Crystal record: LaAg5Zn7 (C2)

The starting structure is a calculated one from the Alexandria database (agm006068241).

Method
We optimised the atoms and lattice with plane-wave PBEsol, keeping the symmetry. We then ran the hybrid HSE06 on the result. For comparison we relaxed it with the machine-learned potential PET-OMAD-S and r2SCAN.

Computing times, on virtual CPUs of a shared AMD EPYC server
Method | k-points | One run
PBEsol | 5×5×7 | 2.1 min on 1 CPU
r2SCAN | 5×5×7 | 2.2 min on 1 CPU
HSE06 | 5×5×7 | 2.1 min on 8 CPUs
PET-OMAD-S | n/a | under 1 s on 1 CPU
One run is the wall time to compute the 13-atom cell from scratch, at fixed geometry with those k-points, plus any analysis of its bands, orbitals and charges, which differs between methods.

The relaxed crystal lies within 0.1 Å of the higher symmetry Imm2. In a test of crystals so near a higher symmetry, about one in twenty had stopped over 1 meV per atom short of its minimum. HSE06 tends to make a metal's bands too wide and its moments too large, so a GGA is often nearer to measurement. The density of states is a broadened average over interpolated bands, and can be 20% or more from the value at the Fermi level itself.

Structure
The crystal is monoclinic (C2). Its primitive cell in POSCAR format:
LaAg5Zn7
1.0
2.71 -4.5663 -4.4839
2.71 -4.5663 4.4839
-5.4355 -0.0085 0
Zn Ag La
7 5 1
Direct
0.6383 0.3617 0
0.3534 0.6466 0
0.7868 0.2132 0.5
0.2128 0.2298 0.722
0.7702 0.7872 0.278
0.6288 0.6575 0.648
0.3425 0.3712 0.352
0.21 0.79 0.5
0.9791 0.5006 0.4909
0.4994 0.0209 0.5091
0.9799 0.5011 0.9888
0.4989 0.0201 0.0112
0.9994 0.0006 0

Properties
Property | PBEsol | HSE06 | PET-OMAD-S | r2SCAN
Formation energy (eV/atom) | −0.111 | n/a | −0.110 | −0.095
Volume per atom (Å³) | 17.14 | n/a | 17.07 | 17.61
Density of states within 0.4 eV of E_F (states/eV per atom) | 0.46 | 0.39 | n/a | 0.44
Highest phonon at Γ (cm⁻¹) | 240 | n/a | 243 | 227

It has no band gap in PBEsol. It has none in HSE06 either.

Stability
At 0 K, PBEsol finds it unstable, with imaginary vibration at the zone centre (down to 32i cm⁻¹).